Relaxed structures: Zn3Al2Sn3N8

One point defect at a time was put into Zn3Al2Sn3N8: Al vacancy (site 2 of 2); Sn vacancy (site 2 of 2); Al interstitial. The perfect cell has 32 atoms. Its lattice was held, and the atoms relaxed.

Zn3Al2Sn3N8 (P-4), relaxed in r2SCAN+D3(BJ):
{"group": "P-4", "cell": {"a": 4.652, "c": 9.276}, "sites": [["Al", "1a", 0, 0, 0], ["Al", "1b", 0, 0, 0.5], ["N", "4h", 0.2322, 0.7587, 0.3837], ["N", "4h", 0.2339, 0.7625, 0.8808], ["Sn", "1c", 0.5, 0.5, 0], ["Sn", "2g", 0, 0.5, 0.7371], ["Zn", "1d", 0.5, 0.5, 0.5], ["Zn", "2g", 0, 0.5, 0.2606]]}

A neutral Al vacancy (site 2 of 2) in Zn3Al2Sn3N8 (P-4), 32-atom cell, relaxed in r2SCAN (doubtful: the cell, or its vacuum, may be too small for this result):
{"group": "I-4", "cell": {"a": 6.6, "c": 18.613}, "sites": [["Al", "2b", 0, 0, 0.5], ["Al", "4e", 0, 0, 0.2399], ["N", "8g", 0.0003, 0.2366, 0.8175], ["N", "8g", 0.001, 0.2221, 0.3], ["N", "8g", 0.0042, 0.229, 0.5602], ["N", "8g", 0.009, 0.3821, 0.081], ["Sn", "2c", 0, 0.5, 0.25], ["Sn", "2d", 0, 0.5, 0.75], ["Sn", "8g", 0.2311, 0.2453, 0.3765], ["Zn", "4f", 0, 0.5, 0.5189], ["Zn", "8g", 0.2368, 0.7569, 0.3742]]}

A neutral Al vacancy (site 2 of 2) in Zn3Al2Sn3N8 (P-4), 32-atom cell, relaxed in PBEsol (doubtful: the cell, or its vacuum, may be too small for this result):
{"group": "I-4", "cell": {"a": 6.591, "c": 18.598}, "sites": [["Al", "2b", 0, 0, 0.5], ["Al", "4e", 0, 0, 0.2398], ["N", "8g", 0.0001, 0.2221, 0.3004], ["N", "8g", 0.0017, 0.763, 0.8179], ["N", "8g", 0.0057, 0.2299, 0.5602], ["N", "8g", 0.0093, 0.3846, 0.0808], ["Sn", "2c", 0, 0.5, 0.25], ["Sn", "2d", 0, 0.5, 0.75], ["Sn", "8g", 0.2323, 0.2453, 0.3765], ["Zn", "4f", 0, 0.5, 0.5194], ["Zn", "8g", 0.2358, 0.7564, 0.374]]}

A neutral Al vacancy (site 2 of 2) in Zn3Al2Sn3N8 (P-4), 32-atom cell, relaxed in r2SCAN+D3(BJ) (doubtful: the cell, or its vacuum, may be too small for this result):
{"group": "I-4", "cell": {"a": 6.579, "c": 18.552}, "sites": [["Al", "2b", 0, 0, 0.5], ["Al", "4e", 0, 0, 0.24], ["N", "8g", 0.0001, 0.2366, 0.8176], ["N", "8g", 0.0011, 0.2221, 0.3002], ["N", "8g", 0.0047, 0.2289, 0.5602], ["N", "8g", 0.0092, 0.3817, 0.0806], ["Sn", "2c", 0, 0.5, 0.25], ["Sn", "2d", 0, 0.5, 0.75], ["Sn", "8g", 0.2315, 0.2456, 0.3767], ["Zn", "4f", 0, 0.5, 0.5192], ["Zn", "8g", 0.237, 0.7567, 0.3742]]}

A neutral Sn vacancy (site 2 of 2) in Zn3Al2Sn3N8 (P-4), 32-atom cell, spin-polarized, relaxed in r2SCAN:
{"group": "I-4", "cell": {"a": 6.6, "c": 18.613}, "sites": [["Al", "2a", 0, 0, 0], ["Al", "2b", 0, 0, 0.5], ["Al", "4e", 0, 0, 0.252], ["N", "8g", 0.0014, 0.2376, 0.0582], ["N", "8g", 0.0036, 0.2367, 0.3105], ["N", "8g", 0.0052, 0.2374, 0.5575], ["N", "8g", 0.0093, 0.7866, 0.8152], ["Sn", "2c", 0, 0.5, 0.25], ["Sn", "8g", 0.2432, 0.255, 0.8792], ["Zn", "4f", 0, 0.5, 0.001], ["Zn", "8g", 0.2488, 0.2506, 0.6207]]}

A neutral Sn vacancy (site 2 of 2) in Zn3Al2Sn3N8 (P-4), 32-atom cell, spin-polarized, relaxed in PBEsol (doubtful):
{"group": "I-4", "cell": {"a": 6.591, "c": 18.598}, "sites": [["Al", "2a", 0, 0, 0], ["Al", "2b", 0, 0, 0.5], ["Al", "4e", 0, 0, 0.2539], ["N", "8g", 0.0017, 0.2387, 0.312], ["N", "8g", 0.0033, 0.2415, 0.0563], ["N", "8g", 0.0056, 0.2387, 0.5585], ["N", "8g", 0.0112, 0.7953, 0.8155], ["Sn", "2c", 0, 0.5, 0.25], ["Sn", "8g", 0.2406, 0.2508, 0.8789], ["Zn", "4f", 0, 0.5, 0.0003], ["Zn", "8g", 0.2465, 0.7514, 0.8791]]}

A neutral Sn vacancy (site 2 of 2) in Zn3Al2Sn3N8 (P-4), 32-atom cell, spin-polarized, relaxed in r2SCAN+D3(BJ):
{"group": "I-4", "cell": {"a": 6.579, "c": 18.552}, "sites": [["Al", "2a", 0, 0, 0], ["Al", "2b", 0, 0, 0.5], ["Al", "4e", 0, 0, 0.2522], ["N", "8g", 0.0014, 0.2374, 0.0583], ["N", "8g", 0.0035, 0.2367, 0.3107], ["N", "8g", 0.0056, 0.2378, 0.5574], ["N", "8g", 0.0099, 0.7856, 0.8147], ["Sn", "2c", 0, 0.5, 0.25], ["Sn", "8g", 0.2424, 0.2556, 0.8791], ["Zn", "4f", 0, 0.5, 0.0013], ["Zn", "8g", 0.2488, 0.2504, 0.6209]]}

A neutral Al interstitial in Zn3Al2Sn3N8 (P-4), 32-atom cell, relaxed in r2SCAN:
33
Lattice="-4.6667 4.6667 0 -4.6667 -4.6667 0 4.6667 0 9.3063" pbc="T T T"
Al -4.89 0.026 0.209
N -1.1 1.037 1.027
N -3.451 3.464 0.952
N -3.656 -1.078 1.104
N -5.919 1.164 1.237
Sn -4.725 -2.392 2.331
Zn -2.293 -0.028 2.32
Sn -4.573 2.331 2.334
Zn -7.053 -0.07 2.36
N -3.55 -3.579 3.475
N -5.813 -1.146 3.506
N -1.052 -1.099 3.464
N -3.427 1.094 3.489
Al -4.595 -0.054 4.422
Zn -2.272 -2.366 4.472
Al 0.032 0 4.465
Zn -2.297 2.335 4.613
N -0.875 -3.499 5.404
N -3.609 -1.235 5.534
N 1.155 -0.879 5.848
N -1.054 0.959 5.775
Zn 0.165 -2.473 6.697
Sn -2.602 -0.045 6.796
Zn -0.109 2.507 6.814
Sn 2.715 0.323 6.898
Al 0.029 0.024 7.012
N -1.129 -0.952 8.096
N -3.605 1.129 8.171
N -1.061 3.567 8.167
N 0.579 1.138 8.306
Sn 2.344 2.123 8.988
Sn 2.307 -2.271 9.275
Al 0.049 4.612 9.299

A neutral Al interstitial in Zn3Al2Sn3N8 (P-4), 32-atom cell, relaxed in PBEsol:
33
Lattice="-4.6602 4.6602 0 -4.6602 -4.6602 0 4.6602 0 9.2992" pbc="T T T"
Al -4.893 0.019 0.218
N -1.105 1.03 1.028
N -3.438 3.465 0.96
N -3.644 -1.074 1.109
N -5.923 1.159 1.249
Sn -4.72 -2.391 2.332
Zn -2.292 -0.028 2.312
Sn -4.567 2.327 2.335
Zn -7.047 -0.074 2.363
N -3.536 -3.572 3.475
N -5.814 -1.144 3.507
N -1.068 -1.099 3.457
N -3.408 1.096 3.487
Al -4.584 -0.053 4.415
Zn -2.271 -2.361 4.469
Al 0.028 -0.004 4.455
Zn -2.298 2.337 4.62
N -0.866 -3.475 5.391
N -3.604 -1.244 5.528
N 1.162 -0.892 5.828
N -1.053 0.965 5.766
Zn 0.165 -2.464 6.697
Sn -2.597 -0.047 6.789
Zn -0.108 2.5 6.804
Sn 2.718 0.325 6.883
Al 0.042 0.023 7.005
N -1.124 -0.966 8.085
N -3.604 1.134 8.16
N -1.051 3.559 8.153
N 0.562 1.151 8.312
Sn 2.333 2.118 8.987
Sn 2.31 -2.266 9.266
Al 0.052 4.605 9.291

A neutral Al interstitial in Zn3Al2Sn3N8 (P-4), 32-atom cell, relaxed in r2SCAN+D3(BJ):
33
Lattice="-4.6517 4.6517 0 -4.6517 -4.6517 0 4.6517 0 9.2758" pbc="T T T"
Al -4.876 0.024 0.211
N -3.437 3.454 0.948
N -1.098 1.033 1.023
N -3.643 -1.073 1.102
N -5.902 1.16 1.235
Sn -4.712 -2.385 2.325
Zn -2.286 -0.03 2.311
Sn -4.556 2.323 2.327
Zn -7.032 -0.073 2.353
N -3.537 -3.567 3.464
N -5.798 -1.142 3.497
N -1.05 -1.095 3.452
N -3.411 1.091 3.479
Al -4.579 -0.054 4.405
Al 0.032 0 4.449
Zn -2.264 -2.359 4.456
Zn -2.293 2.331 4.608
N -0.868 -3.484 5.384
N -3.598 -1.235 5.511
N 1.155 -0.877 5.827
N -1.052 0.957 5.754
Zn 0.163 -2.462 6.681
Sn -2.596 -0.048 6.772
Zn -0.11 2.499 6.788
Sn 2.708 0.324 6.872
Al 0.03 0.025 6.989
N -1.123 -0.954 8.068
N -3.593 1.126 8.146
N -1.057 3.557 8.139
N 0.573 1.139 8.281
Sn 2.335 2.116 8.958
Sn 2.301 -2.262 9.246
Al 0.05 4.597 9.269
